Ti2Ga6C (Fm-3m)

The starting structure is that of Ti2Rh6B (Fm-3m), with Rh replaced by Ga and B replaced by C.

PBEsol: plane-wave DFT, gave the structure
PET-OMat-S: machine-learned potential, relaxed for itself

Computing times, on virtual CPUs of a shared Intel Xeon (Granite Rapids) server
Method | k-points | One run
PBEsol | 7×7×7 | 24 s on 1 CPU
r2SCAN+SOC | 7×7×7 | 3.1 min on 1 CPU
PET-OMat-S | n/a | under 1 s on 1 CPU
One run is the wall time to compute the 9-atom cell from scratch, at fixed geometry with those k-points, plus any analysis of its bands, orbitals and charges, which differs between methods.

A machine-learned potential finds that this structure, once disturbed, distorts and gains at least 326 meV per atom. The density of states is a broadened average over interpolated bands, and can be 20% or more from the value at the Fermi level itself. PBEsol: This metal's shear constants change too much with the k-mesh or smearing to give. The formation energy's elemental references include diamond-cubic C.

Cubic, Fm-3m (No. 225), with a = 8.134 Å
C 4b (0, 0, 1/2)
Ti 8c (1/4, 1/4, 1/4)
Ga 24e (0, 0, 0.240)

Method | Formation energy (eV/atom) | Volume per atom (Å³) | Density of states at E_F (states/eV per atom) | Highest phonon at Γ (cm⁻¹)
PBEsol | 0.221 | 14.95 | 0.82 | 307
PET-OMat-S | 0.258 | 15.64 | n/a | 288

It has no band gap in PBEsol.

At 0 K, PBEsol finds it unstable, with imaginary vibration at the zone centre (down to 198i cm⁻¹). In PBEsol it is unstable against its elements.